Relaxed structures: Hf3Zr3AlBi2

One point defect at a time was put into Hf3Zr3AlBi2: Al-on-Bi antisite; Zr-on-Bi antisite. The perfect cell has 27 atoms. Its lattice was held, and the atoms relaxed.

Hf3Zr3AlBi2 (P-62m), relaxed in r2SCAN (VASP):
{"group": "P-62m", "cell": {"a": 7.605, "c": 4.06}, "sites": [["Al", "1b", 0, 0, 0.5], ["Bi", "2c", "1/3", "2/3", 0], ["Hf", "3f", 0, 0.7662, 0], ["Zr", "3g", 0, 0.3931, 0.5]]}

Hf3Zr3AlBi2 (P-62m), relaxed in PBEsol (VASP):
{"group": "P-62m", "cell": {"a": 7.575, "c": 3.984}, "sites": [["Al", "1b", 0, 0, 0.5], ["Bi", "2c", "1/3", "2/3", 0], ["Hf", "3f", 0, 0.7636, 0], ["Zr", "3g", 0, 0.3942, 0.5]]}

Hf3Zr3AlBi2 (P-62m), relaxed in BEEF-vdW (VASP):
{"group": "P-62m", "cell": {"a": 7.676, "c": 4.04}, "sites": [["Al", "1b", 0, 0, 0.5], ["Bi", "2c", "1/3", "2/3", 0], ["Hf", "3f", 0, 0.7649, 0], ["Zr", "3g", 0, 0.3922, 0.5]]}

A neutral Al-on-Bi antisite in Hf3Zr3AlBi2 (P-62m), 27-atom cell, relaxed in r2SCAN (VASP):
{"group": "R3", "cell": {"a": 13.172, "c": 12.181}, "sites": [["Al", "3a", 0, 0, 0.3335], ["Al", "9b", 0.0014, 0.6649, 0.8333], ["Bi", "3a", 0, 0, 0.0008], ["Bi", "3a", 0, 0, 0.6656], ["Bi", "9b", 0.0017, 0.3344, 0.6667], ["Hf", "9b", 0.1556, 0.7443, 0.6652], ["Hf", "9b", 0.1563, 0.7454, 0.3347], ["Hf", "9b", 0.1613, 0.7422, 0], ["Zr", "9b", 0.0672, 0.1971, 0.1712], ["Zr", "9b", 0.0688, 0.1975, 0.4958], ["Zr", "9b", 0.0711, 0.2019, 0.833]]}

A neutral Al-on-Bi antisite in Hf3Zr3AlBi2 (P-62m), 27-atom cell, relaxed in PBEsol (VASP):
{"group": "R3", "cell": {"a": 13.119, "c": 11.951}, "sites": [["Al", "3a", 0, 0, 0.3337], ["Al", "9b", 0.0017, 0.6649, 0.8332], ["Bi", "3a", 0, 0, 0.0014], ["Bi", "3a", 0, 0, 0.6651], ["Bi", "9b", 0.0015, 0.3345, 0.6668], ["Hf", "9b", 0.1575, 0.7453, 0.6648], ["Hf", "9b", 0.1581, 0.7461, 0.3349], ["Hf", "9b", 0.1631, 0.7425, 0], ["Zr", "9b", 0.0671, 0.1976, 0.1708], ["Zr", "9b", 0.0686, 0.1982, 0.4963], ["Zr", "9b", 0.0704, 0.2015, 0.8331]]}

A neutral Al-on-Bi antisite in Hf3Zr3AlBi2 (P-62m), 27-atom cell, relaxed in BEEF-vdW (VASP):
{"group": "R3", "cell": {"a": 13.295, "c": 12.12}, "sites": [["Al", "3a", 0, 0, 0.3336], ["Al", "9b", 0.0017, 0.6646, 0.8333], ["Bi", "3a", 0, 0, 0.001], ["Bi", "3a", 0, 0, 0.6655], ["Bi", "9b", 0.0017, 0.3346, 0.6668], ["Hf", "9b", 0.1564, 0.7447, 0.6647], ["Hf", "9b", 0.1572, 0.7458, 0.3351], ["Hf", "9b", 0.1626, 0.7421, 0.9999], ["Zr", "9b", 0.0678, 0.1973, 0.1714], ["Zr", "9b", 0.0694, 0.1978, 0.4958], ["Zr", "9b", 0.0719, 0.2023, 0.833]]}

A neutral Zr-on-Bi antisite in Hf3Zr3AlBi2 (P-62m), 27-atom cell, relaxed in r2SCAN (VASP):
{"group": "R3", "cell": {"a": 13.172, "c": 12.181}, "sites": [["Al", "9b", 0.0061, 0.6678, 0.832], ["Bi", "3a", 0, 0, 0.6592], ["Bi", "3a", 0, 0, 0.9978], ["Bi", "9b", 0.0033, 0.336, 0.6675], ["Hf", "9b", 0.1558, 0.7476, 0.334], ["Hf", "9b", 0.156, 0.7454, 0.6606], ["Hf", "9b", 0.1627, 0.7478, 0.0012], ["Zr", "3a", 0, 0, 0.3505], ["Zr", "9b", 0.0618, 0.1927, 0.1713], ["Zr", "9b", 0.0697, 0.2003, 0.8305], ["Zr", "9b", 0.0704, 0.2076, 0.5004]]}

A neutral Zr-on-Bi antisite in Hf3Zr3AlBi2 (P-62m), 27-atom cell, relaxed in PBEsol (VASP):
{"group": "R3", "cell": {"a": 13.119, "c": 11.951}, "sites": [["Al", "9b", 0.0053, 0.6672, 0.8321], ["Bi", "3a", 0, 0, 0.6606], ["Bi", "3a", 0, 0, 0.9985], ["Bi", "9b", 0.0002, 0.3311, 0.0008], ["Hf", "9b", 0.1577, 0.7476, 0.3342], ["Hf", "9b", 0.1579, 0.7466, 0.6611], ["Hf", "9b", 0.1643, 0.7463, 0.0007], ["Zr", "3a", 0, 0, 0.3489], ["Zr", "9b", 0.063, 0.1944, 0.1702], ["Zr", "9b", 0.0695, 0.2004, 0.831], ["Zr", "9b", 0.0704, 0.2066, 0.5006]]}

A neutral Zr-on-Bi antisite in Hf3Zr3AlBi2 (P-62m), 27-atom cell, relaxed in BEEF-vdW (VASP):
{"group": "R3", "cell": {"a": 13.295, "c": 12.12}, "sites": [["Al", "9b", 0.0053, 0.6673, 0.832], ["Bi", "3a", 0, 0, 0.6598], ["Bi", "3a", 0, 0, 0.9986], ["Bi", "9b", 0.0027, 0.3358, 0.6675], ["Hf", "9b", 0.1568, 0.7474, 0.334], ["Hf", "9b", 0.157, 0.746, 0.6611], ["Hf", "9b", 0.1633, 0.7467, 0.0006], ["Zr", "3a", 0, 0, 0.3494], ["Zr", "9b", 0.0638, 0.1942, 0.1711], ["Zr", "9b", 0.0707, 0.2008, 0.8308], ["Zr", "9b", 0.0716, 0.2075, 0.5002]]}
